Relaxed structures: Ta3C2Si

In Ta3C2Si, every C atom was replaced by B or Ge. Each began in the structure of Ta3C2Si, and the atoms and the lattice relaxed within its symmetry.

Ta3C2Si (P-3m1), unstable to distortion according to a learned potential, relaxed in LDA (VASP):
{"group": "P-3m1", "cell": {"a": 3.074, "c": 9.294}, "sites": [["C", "2d", "1/3", "2/3", 0.8593], ["Si", "1b", 0, 0, 0.5], ["Ta", "1a", 0, 0, 0], ["Ta", "2d", "1/3", "2/3", 0.2713]]}

Ta3B2Si (P-3m1), held on the lattice of Ta3C2Si, relaxed in LDA (VASP):
{"group": "P-3m1", "cell": {"a": 3.074, "c": 9.293}, "sites": [["B", "2d", "1/3", "2/3", 0.8532], ["Si", "1b", 0, 0, 0.5], ["Ta", "1a", 0, 0, 0], ["Ta", "2d", "1/3", "2/3", 0.2826]]}
